Relaxed structures: La2PdCuSb4

One point defect at a time was put into La2PdCuSb4: Sb-on-Cu antisite; La-on-Pd antisite. The perfect cell has 32 atoms. Its lattice was held, and the atoms relaxed.

A neutral Sb-on-Cu antisite in La2PdCuSb4 (P-4m2), 32-atom cell, relaxed in PBEsol (VASP):
{"group": "I-4m2", "cell": {"a": 8.832, "c": 20.023}, "sites": [["Cu", "2b", 0, 0, 0.5], ["Cu", "4f", 0, 0.5, 0.5062], ["La", "8i", 0, 0.2363, 0.6217], ["La", "8i", 0, 0.2514, 0.1262], ["Pd", "8g", 0.2318, 0.2318, 0], ["Sb", "2a", 0, 0, 0], ["Sb", "2c", 0, 0.5, 0.25], ["Sb", "2d", 0, 0.5, 0.75], ["Sb", "4e", 0, 0, 0.2507], ["Sb", "8h", 0.2495, 0.2505, 0.25], ["Sb", "8i", 0, 0.2565, 0.4311], ["Sb", "8i", 0, 0.2666, 0.9076]]}

A neutral La-on-Pd antisite in La2PdCuSb4 (P-4m2), 32-atom cell, relaxed in PBEsol (VASP):
32
Lattice="6.2448 0 -6.2448 -6.2448 0 -6.2448 6.2448 10.0117 0" pbc="T T T"
La 1.53 2.371 -10.858
La 4.742 7.486 -10.92
Sb -0.047 0.005 -9.356
Cu 3.018 5.155 -9.362
Pd 6.589 4.988 -8.88
La 7.775 7.651 -7.855
La -1.503 2.535 -7.793
Sb 1.514 3.597 -7.838
Sb 4.671 6.569 -7.846
La 4.628 2.538 -7.744
La 1.547 7.492 -7.727
Sb 12.457 9.991 -6.252
Sb -0.033 0.03 -6.216
Sb 3.15 0.033 -6.235
Cu -0.056 5.011 -6.234
Pd 3.131 5.011 -6.234
Cu 5.986 5.011 -6.234
La 8.937 5.011 -6.234
Sb 3.15 9.988 -6.233
La 1.547 2.53 -4.741
La 4.628 7.483 -4.724
Sb 4.671 3.452 -4.622
Sb 1.514 6.425 -4.63
Sb 7.769 7.2 -4.569
Sb -1.465 3.669 -4.476
Pd 6.589 5.033 -3.587
Sb -3.077 0.005 -3.112
Sb -0.059 0.005 -3.112
Sb 3.101 0.005 -3.112
Cu 3.018 4.867 -3.106
Sb 1.524 2.821 -1.654
Sb 4.78 6.352 -1.747
